Relaxed structures from a DFT study of interstitial Ni in Si2ON2 (Cmc21)

They can include metastable forms and reference structures, such as a clean host or a free molecule. Learned potentials proposed many of the starting structures, and made any amorphous part.

A periodic cell (N32NiO16Si32, charge -1, net moment 1 μB), relaxed in HSE06:
81
Lattice="8.8846 -5.5009 0 -8.8846 -5.5009 0 0 -5.5009 -9.712" pbc="T T T"
Si 2.869 -12.938 -9.686
Si -7.291 -10.192 -9.681
Si -1.583 -10.191 -9.681
Si 1.578 -10.188 -9.665
Si 7.317 -10.187 -9.665
Si -2.86 -7.437 -9.686
O 4.447 -12.601 -9.458
O 0.017 -15.404 -9.422
O -0.007 -9.901 -9.427
Ni 4.446 -8.828 -9.31
N 2.498 -14.438 -8.929
N -6.838 -11.685 -8.939
N -2.035 -11.684 -8.938
N 1.925 -11.729 -8.934
N 6.967 -11.727 -8.934
N 2.527 -9.028 -8.892
N 6.368 -9.024 -8.894
N -2.487 -8.936 -8.928
Si -1.618 -11.865 -7.293
Si 1.542 -11.854 -7.266
Si -6.015 -9.09 -7.261
Si -2.86 -9.089 -7.261
Si -1.532 -6.352 -7.267
Si 1.629 -6.365 -7.294
Si 2.867 -9.12 -7.236
Si 6.028 -9.118 -7.237
O -0.036 -12.167 -7.06
O 0.047 -6.667 -7.062
O -4.437 -9.371 -7.013
O 4.448 -9.477 -6.902
N -2.498 -13.102 -6.49
N 2.459 -13.095 -6.496
N -6.901 -10.355 -6.504
N -1.974 -10.355 -6.503
N 1.925 -10.355 -6.49
N 6.971 -10.354 -6.49
N -2.449 -7.593 -6.497
N 2.508 -7.602 -6.49
Si -1.593 -10.193 -4.834
Si 1.552 -10.193 -4.83
Si -6.018 -7.433 -4.831
Si -2.857 -7.433 -4.831
Si 2.873 -7.447 -4.825
Si 6.022 -7.447 -4.825
Si -1.541 -4.691 -4.83
Si 1.603 -4.692 -4.835
O -0.02 -9.877 -4.593
O -4.437 -7.113 -4.63
O 4.448 -7.146 -4.576
O 0.031 -4.376 -4.593
N -1.966 -11.69 -4.066
N 1.943 -11.691 -4.082
N -6.386 -8.94 -4.069
N -2.487 -8.939 -4.069
N 2.458 -8.942 -4.074
N 6.437 -8.941 -4.073
N -1.933 -6.189 -4.083
N 1.976 -6.19 -4.066
Si -2.861 -9.067 -2.385
Si 2.864 -9.083 -2.41
Si -7.311 -6.331 -2.41
Si -1.563 -6.331 -2.41
Si 1.583 -6.326 -2.396
Si 7.312 -6.325 -2.396
Si -2.854 -3.582 -2.409
Si 2.872 -3.566 -2.385
O 0 -12.156 -2.178
O -4.437 -9.451 -2.19
O 4.447 -9.343 -2.245
O 0.01 -6.654 -2.179
N 1.939 -10.318 -1.654
N -6.354 -7.54 -1.687
N -2.519 -7.541 -1.687
N -1.929 -4.817 -1.653
N -1.938 -10.32 -1.636
N 2.491 -7.579 -1.644
N 6.403 -7.578 -1.644
N 1.949 -4.819 -1.637
O -4.435 -5.948 -0.432
Si -5.636 -7.09 -0.142
Si -3.235 -7.093 -0.141

A periodic cell (N32NiO16Si32, charge -2), relaxed in HSE06:
81
Lattice="8.8846 -5.5009 0 -8.8846 -5.5009 0 0 -5.5009 -9.712" pbc="T T T"
Si 2.862 -12.959 -9.681
Si -7.334 -10.18 -9.689
Si -1.537 -10.17 -9.685
Si -2.864 -7.451 -9.681
Si 1.618 -10.221 -9.643
Si 7.277 -10.207 -9.641
O -0.016 -15.382 -9.436
O 4.441 -12.628 -9.433
O 0.031 -9.865 -9.439
Ni 4.442 -8.531 -9.263
N -6.878 -11.665 -8.96
N -1.99 -11.657 -8.957
N 2.498 -14.462 -8.934
N 1.854 -11.803 -8.949
N -2.485 -8.949 -8.931
N -1.875 -6.28 -8.945
N 2.608 -9.191 -8.84
N 6.318 -9.139 -8.843
Si -1.632 -11.882 -7.304
Si 1.524 -11.873 -7.264
Si -6.017 -9.104 -7.266
Si -2.853 -9.097 -7.263
Si -1.52 -6.36 -7.266
Si 1.643 -6.388 -7.308
Si 2.91 -9.171 -7.224
Si 5.991 -9.156 -7.227
O 0.059 -6.678 -7.056
O -0.054 -12.184 -7.035
O -4.435 -9.362 -7.02
O 4.453 -9.512 -6.73
N -2.514 -13.113 -6.499
N 2.448 -13.116 -6.494
N -6.882 -10.377 -6.504
N -1.984 -10.368 -6.501
N 1.908 -10.385 -6.477
N -2.44 -7.605 -6.494
N 2.517 -7.625 -6.502
N -1.894 -4.871 -6.477
Si -1.618 -10.191 -4.831
Si 1.529 -10.205 -4.836
Si 2.871 -7.466 -4.842
Si 6.02 -7.459 -4.838
Si -6.023 -7.437 -4.829
Si -2.854 -7.43 -4.829
Si -1.519 -4.696 -4.835
Si 1.629 -4.699 -4.834
O -0.042 -9.885 -4.585
O 4.445 -7.179 -4.564
O -4.439 -7.098 -4.642
O 0.056 -4.385 -4.591
N -1.994 -11.688 -4.067
N 1.915 -11.703 -4.087
N -6.368 -8.944 -4.059
N -2.505 -8.935 -4.057
N 2.431 -8.948 -4.082
N 6.469 -8.938 -4.077
N -1.914 -6.191 -4.085
N 1.998 -6.197 -4.069
Si 2.859 -9.092 -2.426
Si -2.859 -9.037 -2.354
Si -7.348 -6.325 -2.42
Si -1.529 -6.319 -2.418
Si 1.618 -6.324 -2.398
Si 7.275 -6.317 -2.395
Si -2.848 -3.586 -2.422
Si 2.871 -3.542 -2.355
O 4.448 -9.343 -2.317
O -0.035 -12.148 -2.187
O -4.436 -9.397 -2.177
O 0.042 -6.647 -2.19
N 1.905 -10.305 -1.666
N -6.386 -7.51 -1.698
N -2.485 -7.507 -1.694
N -1.891 -4.798 -1.662
N -1.958 -10.32 -1.628
N 2.516 -7.588 -1.648
N 6.373 -7.579 -1.647
N 1.97 -4.827 -1.631
O -4.428 -5.806 -0.548
Si -5.617 -6.957 -0.19
Si -3.246 -6.97 -0.177

A periodic cell (N32NiO16Si32, charge -4), relaxed in HSE06:
81
Lattice="8.8846 -5.5009 0 -8.8846 -5.5009 0 0 -5.5009 -9.712" pbc="T T T"
Si 2.889 -12.888 -9.693
Si 1.576 -10.11 -9.679
Si -2.83 -7.507 -9.705
Si 1.27 -15.544 -9.567
Si -1.579 -10.319 -9.594
Si 7.451 -10.154 -9.603
O 4.478 -12.617 -9.513
O -4.431 -12.505 -9.502
O -0.007 -9.864 -9.445
N -1.754 -11.923 -8.997
N -7 -11.641 -9.022
N 6.168 -9.046 -9.001
N 2.499 -8.852 -8.955
N -1.885 -6.287 -8.989
N 2.462 -14.353 -8.947
N 2.025 -11.596 -8.921
N -2.544 -9.037 -8.94
Ni -0.125 -15.188 -7.736
Si -0.95 -12.904 -7.627
Si 1.258 -6.108 -7.412
Si 5.985 -9.12 -7.283
Si -6.066 -8.991 -7.281
Si 2.846 -8.9 -7.259
Si -1.499 -6.352 -7.317
Si 1.652 -11.691 -7.236
Si -2.895 -9.11 -7.225
O -4.518 -9.344 -7.053
O 4.401 -9.307 -6.976
O 0.087 -11.839 -6.911
O -0.047 -6.989 -6.85
N -2.597 -7.514 -6.551
N 2.458 -7.388 -6.568
N -2.381 -13.166 -6.54
N 2.537 -12.963 -6.497
N 6.896 -10.377 -6.5
N -2.05 -10.27 -6.477
N -7.004 -10.201 -6.483
N 2.003 -10.188 -6.488
Si -1.604 -10.198 -4.923
Si -2.876 -7.469 -4.863
Si 6.078 -7.418 -4.918
Si 2.88 -7.339 -4.913
Si 1.554 -10.08 -4.831
Si -6.025 -7.35 -4.82
Si -1.619 -4.712 -4.833
Si 1.551 -4.62 -4.828
O 4.48 -7.114 -4.695
O -0.019 -9.843 -4.585
O -0.038 -4.417 -4.558
O -4.448 -7.131 -4.54
N -1.93 -11.707 -4.085
N 1.982 -11.583 -4.072
N -2.49 -8.95 -4.061
N 6.397 -8.946 -4.085
N -6.492 -8.838 -4.072
N 2.464 -8.823 -4.08
N -1.988 -6.208 -4.069
N 2.02 -6.094 -4.067
Si -2.897 -9.153 -2.411
Si 2.86 -9.038 -2.397
Si -1.603 -6.382 -2.397
Si 1.577 -6.286 -2.417
Si 7.287 -6.316 -2.401
Si -7.295 -6.208 -2.381
Si -2.834 -3.614 -2.408
Si 2.816 -3.513 -2.418
O 0.01 -12.061 -2.199
O -4.513 -9.37 -2.246
O 4.455 -9.322 -2.223
O 0.002 -6.632 -2.24
N 6.48 -7.652 -1.653
N -2.522 -7.635 -1.678
N -6.407 -7.519 -1.669
N 2.505 -7.502 -1.653
N 1.904 -4.764 -1.652
N -2.162 -10.44 -1.597
N 2.053 -10.284 -1.604
N -1.987 -4.896 -1.604
O -0.089 -9.55 -0.695
Si -2.884 -7.491 -0.002
Si 2.869 -1.825 -0.002

A periodic cell (N32NiO16Si32, charge -3, net moment 1 μB), relaxed in HSE06:
81
Lattice="8.8846 -5.5009 0 -8.8846 -5.5009 0 0 -5.5009 -9.712" pbc="T T T"
Si 2.858 -12.918 -9.701
Si -7.258 -10.228 -9.69
Si -1.616 -10.227 -9.69
Si 1.573 -10.124 -9.682
Si 7.321 -10.124 -9.682
Si -2.849 -7.417 -9.702
O 0.044 -15.425 -9.474
O 4.447 -12.622 -9.503
O -0.034 -9.919 -9.48
N -2.022 -11.711 -8.95
N 1.953 -11.674 -8.956
N 6.939 -11.673 -8.958
Ni 4.448 -9.054 -9
N -2.416 -14.378 -8.939
N 2.494 -14.427 -8.949
N -6.848 -11.711 -8.949
N -2.485 -8.926 -8.948
N 2.427 -8.881 -8.935
Si -1.606 -11.886 -7.31
Si 1.586 -11.796 -7.282
Si -6.022 -9.092 -7.282
Si -2.853 -9.092 -7.282
Si 1.616 -6.385 -7.309
Si -1.576 -6.294 -7.284
Si 3.198 -9.106 -7.182
Si 5.694 -9.107 -7.181
O 0.001 -12.109 -7.065
O 0.009 -6.609 -7.068
O -4.438 -9.367 -7.037
N -2.513 -13.08 -6.502
N 2.469 -13.088 -6.527
N -6.915 -10.35 -6.532
N -1.96 -10.35 -6.531
N 2.045 -10.333 -6.525
N 6.85 -10.332 -6.525
N -2.459 -7.586 -6.529
N 2.522 -7.579 -6.5
O 4.445 -9.247 -5.977
Si -1.554 -10.204 -4.871
Si 1.624 -10.176 -4.88
Si -6.026 -7.442 -4.857
Si -2.847 -7.443 -4.859
Si 5.984 -7.444 -4.851
Si -1.613 -4.674 -4.88
Si 1.564 -4.703 -4.871
Si 2.91 -7.443 -4.849
O 0.029 -9.906 -4.674
O -0.018 -4.404 -4.674
O -4.436 -7.189 -4.644
O 4.448 -7.018 -4.481
N -1.937 -11.694 -4.093
N 1.985 -11.678 -4.091
N -6.442 -8.938 -4.103
N -2.432 -8.938 -4.103
N 2.433 -8.907 -4.052
N 6.46 -8.907 -4.052
N -1.973 -6.177 -4.095
N 1.948 -6.193 -4.091
Si -2.861 -9.09 -2.428
Si 2.858 -9.07 -2.413
Si -7.255 -6.35 -2.412
Si -1.619 -6.349 -2.414
Si 1.554 -6.322 -2.424
Si 7.341 -6.322 -2.425
Si -2.849 -3.569 -2.413
Si 2.873 -3.588 -2.427
O -4.437 -9.508 -2.346
O 0.036 -12.144 -2.206
O 4.447 -9.31 -2.22
O -0.026 -6.642 -2.206
N -1.921 -10.323 -1.663
N 1.972 -10.332 -1.661
N -6.326 -7.582 -1.696
N -2.546 -7.582 -1.7
N 2.46 -7.569 -1.65
N 6.434 -7.569 -1.652
N -1.963 -4.831 -1.662
N 1.934 -4.822 -1.663
O -4.434 -6.164 -0.299
Si -5.666 -7.322 -0.039
Si -3.203 -7.323 -0.042

A periodic cell (N32NiO16Si32, charge +2, net moment 2 μB), relaxed in DD-RSH-CAM:
81
Lattice="8.8846 -5.5009 0 -8.8846 -5.5009 0 0 -5.5009 -9.712" pbc="T T T"
O 0.01 -15.205 -9.561
Ni 0.01 -12.786 -9.608
O -4.447 -12.622 -9.483
O 4.467 -12.621 -9.484
O 0.01 -9.901 -9.534
N -1.803 -11.77 -9.026
N 1.824 -11.77 -9.026
N -6.945 -11.682 -8.957
N 6.965 -11.682 -8.956
N -2.47 -8.944 -8.954
N 2.49 -8.943 -8.954
N -2.448 -14.429 -8.946
N 2.469 -14.429 -8.945
Si -1.579 -11.851 -7.266
Si 1.598 -11.85 -7.266
Si -5.993 -9.093 -7.273
Si -2.849 -9.076 -7.282
Si 2.868 -9.076 -7.282
Si 6.013 -9.093 -7.274
Si -1.558 -6.326 -7.276
Si 1.578 -6.325 -7.277
O 0.01 -12.215 -7.189
O -4.42 -9.36 -7.09
O 4.44 -9.36 -7.091
O 0.01 -6.581 -7.063
N -2.485 -13.086 -6.529
N 2.504 -13.085 -6.529
N -1.951 -10.352 -6.546
N 1.97 -10.352 -6.546
N -6.891 -10.338 -6.513
N 6.91 -10.338 -6.513
N -2.44 -7.591 -6.523
N 2.46 -7.59 -6.523
Si -1.565 -10.209 -4.864
Si 1.585 -10.208 -4.863
Si -5.975 -7.442 -4.855
Si -2.831 -7.447 -4.856
Si 2.851 -7.447 -4.857
Si 5.995 -7.442 -4.854
Si -1.559 -4.682 -4.852
Si 1.579 -4.681 -4.852
O 0.01 -9.959 -4.674
O -4.402 -7.167 -4.645
O 4.422 -7.167 -4.645
O 0.01 -4.395 -4.64
N -1.983 -11.695 -4.101
N 2.004 -11.695 -4.102
N -6.39 -8.939 -4.099
N -2.44 -8.946 -4.101
N 2.46 -8.945 -4.1
N 6.41 -8.94 -4.1
N -1.907 -6.202 -4.081
N 1.928 -6.202 -4.082
Si -2.854 -9.105 -2.449
Si 2.873 -9.105 -2.448
Si -7.301 -6.344 -2.445
Si -1.583 -6.331 -2.417
Si 1.602 -6.33 -2.418
Si 7.321 -6.345 -2.444
Si -2.872 -3.574 -2.442
Si 2.891 -3.574 -2.441
O 0.01 -12.103 -2.233
O -4.424 -9.342 -2.212
O 4.443 -9.34 -2.212
O 0.009 -6.648 -1.957
N -1.965 -10.35 -1.672
N 1.985 -10.351 -1.671
N -6.412 -7.593 -1.664
N -2.438 -7.613 -1.654
N 2.456 -7.612 -1.654
N 6.432 -7.594 -1.664
N -1.982 -4.838 -1.672
N 2 -4.838 -1.672
Si -2.91 -7.467 -0.019
Si 2.93 -7.467 -0.02
Si -7.291 -4.689 -0.019
Si 7.312 -4.69 -0.02
Si -1.566 -4.649 -0.03
Si 1.586 -4.649 -0.029
Si -2.836 -1.928 -0.007
Si 2.857 -1.928 -0.007

A periodic cell (N32NiO16Si32, charge +1, net moment 1 μB), relaxed in DD-RSH-CAM:
81
Lattice="8.8846 -5.5009 0 -8.8846 -5.5009 0 0 -5.5009 -9.712" pbc="T T T"
Ni 0.002 -12.544 -9.617
O 0.003 -15.38 -9.514
O -4.444 -12.641 -9.492
O 4.449 -12.641 -9.491
O 0.003 -9.874 -9.512
N -1.904 -11.717 -8.986
N 1.91 -11.718 -8.987
N -2.463 -14.435 -8.946
N 2.469 -14.434 -8.944
N -6.913 -11.683 -8.945
N 6.919 -11.682 -8.944
N -2.48 -8.935 -8.947
N 2.485 -8.934 -8.945
Si -1.589 -11.83 -7.27
Si 1.592 -11.829 -7.271
Si -6.011 -9.082 -7.277
Si -2.865 -9.068 -7.278
Si 2.87 -9.068 -7.276
Si 6.015 -9.082 -7.279
Si -1.571 -6.323 -7.278
Si 1.575 -6.322 -7.28
O 0.002 -12.131 -7.156
O -4.437 -9.34 -7.072
O 4.442 -9.34 -7.072
O 0.002 -6.581 -7.073
N -2.47 -13.082 -6.52
N 2.473 -13.081 -6.521
N -6.9 -10.333 -6.512
N -1.977 -10.338 -6.528
N 1.981 -10.339 -6.527
N 6.904 -10.333 -6.513
N -2.45 -7.584 -6.513
N 2.454 -7.583 -6.515
Si -1.575 -10.196 -4.857
Si 1.581 -10.195 -4.856
Si -5.999 -7.436 -4.854
Si -2.849 -7.439 -4.851
Si 2.854 -7.44 -4.853
Si 6.004 -7.436 -4.853
Si -1.569 -4.68 -4.854
Si 1.575 -4.679 -4.852
O 0.003 -9.944 -4.67
O -4.424 -7.167 -4.649
O 4.429 -7.167 -4.649
O 0.003 -4.403 -4.644
N -1.987 -11.684 -4.091
N 1.993 -11.684 -4.092
N -6.41 -8.929 -4.093
N -2.449 -8.935 -4.091
N 2.455 -8.934 -4.09
N 6.416 -8.93 -4.094
N -1.943 -6.187 -4.083
N 1.949 -6.188 -4.085
Si -2.864 -9.089 -2.436
Si 2.869 -9.09 -2.434
Si -7.307 -6.331 -2.433
Si -1.586 -6.325 -2.42
Si 1.591 -6.324 -2.422
Si 7.312 -6.331 -2.431
Si -2.871 -3.57 -2.435
Si 2.876 -3.57 -2.434
O 0.002 -12.096 -2.231
O -4.438 -9.345 -2.22
O 4.442 -9.346 -2.22
O 0.002 -6.622 -2.074
N -1.977 -10.338 -1.663
N 1.981 -10.34 -1.663
N -6.42 -7.586 -1.659
N -2.466 -7.59 -1.663
N 2.471 -7.589 -1.665
N 6.424 -7.587 -1.658
N -1.981 -4.829 -1.665
N 1.985 -4.83 -1.664
Si -2.89 -7.456 -0.01
Si 2.896 -7.457 -0.012
Si -7.304 -4.693 -0.004
Si -1.579 -4.654 -0.013
Si 1.584 -4.653 -0.012
Si 7.31 -4.694 -0.004
Si -2.86 -1.928 0.001
Si 2.865 -1.929 0

A periodic cell (N32NiO16Si32, charge -1, net moment 1 μB), relaxed in DD-RSH-CAM:
81
Lattice="8.8846 -5.5009 0 -8.8846 -5.5009 0 0 -5.5009 -9.712" pbc="T T T"
Si 2.866 -12.944 -9.683
Si -7.276 -10.201 -9.678
Si -1.598 -10.2 -9.678
Si 1.569 -10.192 -9.66
Si 7.326 -10.191 -9.659
Si -2.856 -7.443 -9.684
O 0.03 -15.47 -9.459
O 4.447 -12.656 -9.493
O -0.02 -9.966 -9.465
Ni 4.446 -8.952 -9.345
N -2.462 -14.503 -8.887
N 2.473 -14.43 -8.915
N -6.8 -11.676 -8.923
N -2.073 -11.675 -8.924
N 1.958 -11.717 -8.919
N 6.934 -11.716 -8.921
N 2.472 -9.007 -8.886
N -2.462 -8.928 -8.914
Si -1.62 -11.852 -7.291
Si 1.548 -11.842 -7.261
Si -6.017 -9.079 -7.256
Si -2.857 -9.078 -7.255
Si 1.631 -6.352 -7.29
Si -1.537 -6.339 -7.262
Si 2.853 -9.104 -7.246
Si 6.042 -9.103 -7.246
O -0.035 -12.099 -7.092
O 0.045 -6.598 -7.094
O 4.448 -9.398 -6.975
O -4.437 -9.306 -7.043
N -2.465 -13.105 -6.479
N 2.431 -13.099 -6.482
N -6.872 -10.357 -6.49
N -2.002 -10.357 -6.49
N 1.961 -10.358 -6.475
N 6.935 -10.357 -6.475
N -2.421 -7.596 -6.483
N 2.475 -7.605 -6.477
Si -1.593 -10.201 -4.83
Si 1.561 -10.201 -4.825
Si 2.869 -7.454 -4.821
Si 6.026 -7.454 -4.822
Si -6.021 -7.442 -4.825
Si -2.853 -7.443 -4.827
Si -1.551 -4.699 -4.825
Si 1.603 -4.701 -4.83
O -4.437 -7.182 -4.657
O -0.016 -9.943 -4.625
O 4.447 -7.206 -4.612
O 0.027 -4.441 -4.625
N -1.993 -11.686 -4.053
N 1.977 -11.684 -4.066
N -6.417 -8.936 -4.056
N -2.457 -8.935 -4.055
N 2.435 -8.937 -4.059
N 6.46 -8.936 -4.059
N -1.967 -6.183 -4.068
N 2.003 -6.185 -4.051
Si -2.856 -9.06 -2.381
Si 2.865 -9.075 -2.403
Si -7.3 -6.327 -2.403
Si -1.574 -6.326 -2.404
Si 1.582 -6.317 -2.391
Si 7.314 -6.317 -2.392
Si -2.854 -3.574 -2.402
Si 2.868 -3.559 -2.381
O 4.447 -9.283 -2.259
O 0.005 -12.095 -2.21
O -4.437 -9.394 -2.211
O 0.005 -6.593 -2.21
N -6.373 -7.548 -1.666
N -2.5 -7.549 -1.667
N -1.962 -10.324 -1.622
N 1.974 -10.326 -1.642
N 2.459 -7.584 -1.631
N 6.435 -7.583 -1.632
N -1.964 -4.826 -1.641
N 1.974 -4.824 -1.623
O -4.435 -5.987 -0.464
Si -5.627 -7.109 -0.132
Si -3.245 -7.111 -0.132

A periodic cell (N32NiO16Si32, charge -2), relaxed in DD-RSH-CAM:
81
Lattice="8.8846 -5.5009 0 -8.8846 -5.5009 0 0 -5.5009 -9.712" pbc="T T T"
Si 2.861 -12.973 -9.68
Si -7.343 -10.18 -9.687
Si -1.53 -10.175 -9.686
Si -2.859 -7.466 -9.677
Si 1.63 -10.232 -9.638
Si 7.265 -10.224 -9.637
O -0.027 -15.44 -9.478
O 4.443 -12.698 -9.471
O 0.04 -9.926 -9.48
Ni 4.439 -8.507 -9.247
N -6.858 -11.643 -8.956
N -2.013 -11.638 -8.95
N 2.46 -14.454 -8.92
N 1.902 -11.798 -8.93
N -2.447 -8.945 -8.919
N -1.911 -6.282 -8.924
N 2.585 -9.195 -8.818
N 6.334 -9.162 -8.818
Si -1.634 -11.868 -7.305
Si 1.531 -11.869 -7.259
Si -6.022 -9.098 -7.262
Si -2.851 -9.092 -7.262
Si -1.523 -6.362 -7.258
Si 1.645 -6.373 -7.311
Si 2.889 -9.164 -7.216
Si 6.013 -9.154 -7.216
O -0.052 -12.115 -7.074
O -4.437 -9.301 -7.064
O 0.06 -6.615 -7.088
O 4.452 -9.433 -6.796
N -2.466 -13.122 -6.486
N 2.419 -13.126 -6.479
N -6.853 -10.382 -6.488
N -2.019 -10.373 -6.487
N 1.946 -10.4 -6.455
N -2.41 -7.619 -6.476
N 2.473 -7.629 -6.49
N -1.931 -4.893 -6.455
Si -1.62 -10.206 -4.826
Si 1.537 -10.216 -4.828
Si 2.869 -7.476 -4.84
Si 6.024 -7.471 -4.837
Si -6.026 -7.449 -4.824
Si -2.85 -7.444 -4.822
Si -1.526 -4.711 -4.827
Si 1.632 -4.71 -4.827
O -4.438 -7.168 -4.67
O -0.041 -9.955 -4.62
O 4.446 -7.243 -4.607
O 0.053 -4.456 -4.622
N -2.028 -11.688 -4.053
N 1.953 -11.695 -4.072
N 2.41 -8.946 -4.067
N 6.489 -8.94 -4.064
N -1.948 -6.187 -4.069
N 2.035 -6.193 -4.057
N -6.406 -8.939 -4.044
N -2.465 -8.933 -4.043
Si 2.86 -9.085 -2.417
Si -7.348 -6.316 -2.419
Si -1.529 -6.311 -2.416
Si 1.626 -6.312 -2.394
Si 7.266 -6.309 -2.391
Si -2.849 -3.58 -2.416
O 4.448 -9.295 -2.32
Si -2.856 -9.023 -2.35
Si 2.867 -3.526 -2.349
O -0.04 -12.08 -2.227
O -4.436 -9.313 -2.207
O 0.047 -6.577 -2.228
N 1.931 -10.311 -1.654
N -6.418 -7.507 -1.683
N -2.455 -7.506 -1.679
N -1.919 -4.803 -1.653
N -2.003 -10.329 -1.615
N 2.482 -7.594 -1.637
N 6.407 -7.589 -1.634
N 2.014 -4.833 -1.617
O -4.433 -5.825 -0.592
Si -5.617 -6.951 -0.196
Si -3.25 -6.959 -0.187

A periodic cell (N32NiO16Si32, charge -3, net moment 1 μB), relaxed in DD-RSH-CAM:
81
Lattice="8.8846 -5.5009 0 -8.8846 -5.5009 0 0 -5.5009 -9.712" pbc="T T T"
Si 2.854 -12.924 -9.698
Si -7.249 -10.234 -9.689
Si -1.625 -10.233 -9.69
Si 1.564 -10.13 -9.675
Si 7.331 -10.129 -9.676
Si -2.846 -7.422 -9.699
O 0.053 -15.488 -9.51
O 4.447 -12.669 -9.539
O -0.042 -9.983 -9.516
Ni 4.448 -9.141 -9.049
N -2.383 -14.381 -8.927
N 2.467 -14.421 -8.936
N -6.814 -11.701 -8.932
N -2.056 -11.699 -8.933
N 1.977 -11.671 -8.942
N 6.915 -11.669 -8.943
N -2.457 -8.919 -8.936
N 2.394 -8.885 -8.921
Si -1.616 -11.876 -7.304
Si 1.579 -11.79 -7.278
Si -6.024 -9.078 -7.277
Si -2.85 -9.078 -7.277
Si 1.626 -6.375 -7.304
Si -1.57 -6.288 -7.28
Si 3.195 -9.109 -7.188
Si 5.696 -9.109 -7.188
O -0.009 -12.059 -7.093
O -4.437 -9.299 -7.07
O 0.018 -6.558 -7.096
N -2.507 -13.083 -6.498
N 2.433 -13.092 -6.511
N -6.882 -10.351 -6.516
N -1.992 -10.35 -6.516
N 2.056 -10.34 -6.512
N 6.84 -10.338 -6.513
N -2.423 -7.59 -6.513
N 2.515 -7.582 -6.496
O 4.446 -9.221 -6.009
Si -1.554 -10.212 -4.865
Si 1.626 -10.184 -4.874
Si -6.028 -7.451 -4.853
Si -2.846 -7.451 -4.855
Si -1.615 -4.682 -4.874
Si 1.564 -4.711 -4.865
Si 2.909 -7.448 -4.846
Si 5.985 -7.447 -4.847
O 0.03 -9.962 -4.696
O -4.437 -7.251 -4.678
O -0.019 -4.46 -4.696
O 4.447 -7.058 -4.5
N -1.96 -11.689 -4.081
N 2.021 -11.672 -4.079
N -6.469 -8.935 -4.089
N -2.405 -8.934 -4.09
N -2.009 -6.17 -4.082
N 1.97 -6.189 -4.08
N 2.42 -8.905 -4.048
N 6.474 -8.905 -4.048
O -4.437 -9.44 -2.353
Si -2.856 -9.078 -2.423
Si 2.86 -9.058 -2.411
Si -7.25 -6.337 -2.409
Si -1.624 -6.335 -2.411
Si 1.553 -6.311 -2.419
Si 7.343 -6.311 -2.42
Si -2.85 -3.557 -2.411
Si 2.868 -3.577 -2.422
O 0.04 -12.081 -2.238
O 4.447 -9.249 -2.242
O -0.029 -6.579 -2.238
N -1.952 -10.326 -1.651
N 2.01 -10.333 -1.652
N -6.359 -7.585 -1.683
N -2.514 -7.585 -1.686
N -2 -4.832 -1.653
N 2.43 -7.572 -1.64
N 6.464 -7.571 -1.641
N 1.965 -4.826 -1.65
O -4.434 -6.205 -0.32
Si -5.667 -7.332 -0.039
Si -3.202 -7.333 -0.04

A periodic cell (N32NiO16Si32, charge -4), relaxed in DD-RSH-CAM:
81
Lattice="8.8846 -5.5009 0 -8.8846 -5.5009 0 0 -5.5009 -9.712" pbc="T T T"
Si 2.884 -12.914 -9.699
Si 1.588 -10.141 -9.687
Si -2.828 -7.499 -9.693
Si 1.325 -15.6 -9.581
Si -1.574 -10.304 -9.598
Si 7.47 -10.15 -9.559
O 4.471 -12.686 -9.542
O -4.442 -12.574 -9.544
O 0.007 -9.926 -9.489
N -1.802 -11.89 -8.982
N 6.949 -11.763 -8.951
N -6.963 -11.673 -9.028
N 6.203 -9.016 -8.978
N 2.476 -8.873 -8.953
N 2.449 -14.366 -8.939
N 2.048 -11.613 -8.918
N -2.493 -9.012 -8.917
Ni -0.058 -15.079 -7.794
Si -0.987 -12.837 -7.616
Si 1.264 -6.056 -7.441
Si 5.966 -9.099 -7.271
Si -6.053 -8.99 -7.281
Si 2.826 -8.905 -7.26
Si -1.569 -6.334 -7.286
Si 1.655 -11.698 -7.241
Si -2.886 -9.097 -7.215
O -4.502 -9.276 -7.1
O 0.087 -11.787 -6.963
O 4.385 -9.259 -7.015
O -0.074 -6.839 -6.874
N 2.411 -7.413 -6.56
N -2.397 -13.156 -6.516
N 2.506 -12.981 -6.489
N 6.826 -10.375 -6.475
N -6.943 -10.218 -6.474
N 2.027 -10.212 -6.483
N -2.579 -7.521 -6.516
N -2.086 -10.258 -6.437
Si -1.608 -10.192 -4.899
Si 2.861 -7.363 -4.918
Si 6.061 -7.409 -4.9
Si 1.556 -10.107 -4.835
Si -2.876 -7.467 -4.837
Si -6.03 -7.376 -4.82
Si -1.628 -4.704 -4.833
Si 1.555 -4.646 -4.836
O 4.459 -7.164 -4.705
O -0.013 -9.9 -4.612
O -4.456 -7.191 -4.563
O -0.037 -4.46 -4.627
N -1.973 -11.686 -4.062
N 1.993 -11.605 -4.074
N -6.5 -8.861 -4.068
N 6.433 -8.924 -4.065
N 2.448 -8.843 -4.08
N 2.015 -6.114 -4.065
N -2.45 -8.927 -4.031
N -2.018 -6.187 -4.049
Si -2.879 -9.138 -2.391
Si 2.866 -9.048 -2.407
Si -1.605 -6.358 -2.389
Si 1.577 -6.295 -2.419
Si 7.288 -6.293 -2.389
Si -7.295 -6.225 -2.39
Si -2.83 -3.585 -2.399
Si 2.828 -3.528 -2.423
O -4.494 -9.315 -2.26
O -0.003 -6.569 -2.251
O 0.008 -12.034 -2.235
O 4.463 -9.266 -2.245
N -2.49 -7.625 -1.661
N -6.439 -7.549 -1.671
N -2.154 -10.421 -1.581
N 2.095 -10.315 -1.621
N 6.497 -7.634 -1.632
N 2.47 -7.531 -1.649
N -2.005 -4.88 -1.595
N 1.954 -4.793 -1.649
O -0.048 -9.673 -0.675
Si -2.885 -7.488 0.001
Si 2.869 -1.869 -0.017
